Crystal record: In3GaTe4 (Cmcm)

The starting structure is that of InTe (I4/mcm), with 1/4 of the In replaced by Ga in one ordered arrangement.

We optimised the atoms and lattice with plane-wave r2SCAN in VASP, keeping the symmetry. We then ran the hybrid PBE0 (VASP) on the result. For comparison we relaxed it with PBE (VASP) and the machine-learned potential PET-MAD-S 1.6.

Computing times, on virtual CPUs of a shared server
Method | k-points | One run
r2SCAN (VASP) | 4×4×2 | not given
PBE (VASP) | 4×4×2 | not given
MS2 (GPAW) | 4×4×2 | 17 min on 8 CPUs
PBE0 (VASP) | 2×2×1 | not given
PET-MAD-S 1.6 | n/a | under 1 s on 1 CPU
One run is the wall time to compute the 16-atom cell from scratch, at fixed geometry with those k-points, plus any analysis of its bands, orbitals and charges, which differs between methods.

The PBE0 k-mesh misses a band edge, which was reached by a step of 0.10 eV along the r2SCAN bands. Spin-orbit coupling is left out of the properties listed below, though the crystal holds Te.

The crystal is orthorhombic (Cmcm). Its primitive cell in extended XYZ format, in Å:
16
Lattice="6.1315 -3.5055 0 6.1315 3.5055 0 0 0 12.2168" pbc="T T T"
Ga 6.131 -3.469 3.054
Ga 6.131 3.469 9.163
In 9.509 0 0
In 2.754 0 0
In 6.131 0.056 3.054
In 2.754 0 6.108
In 9.509 0 6.108
In 6.131 -0.056 9.163
Te 6.131 -1.84 5.155
Te 4.023 1.919 3.054
Te 8.239 1.919 3.054
Te 6.131 -1.84 0.953
Te 6.131 1.84 11.264
Te 4.023 -1.919 9.163
Te 8.239 -1.919 9.163
Te 6.131 1.84 7.061

Ga has 4 Te at 2.66 Å.

At 0 K, PET-MAD-S 1.6 finds a vibration that is very soft or unstable.

Property | Method and value
Band gap (eV) | r2SCAN gives 0.27, PBE0 gives 1.14, PBE gives 0.00
Formation energy (eV/atom) | r2SCAN gives −0.372, PBE gives −0.291, PET-MAD-S 1.6 gives −0.387
Volume per atom (Å³) | r2SCAN gives 32.82, PBE gives 32.90, PET-MAD-S 1.6 gives 32.51

The r2SCAN gap is so narrow that the bands may be crossed or inverted.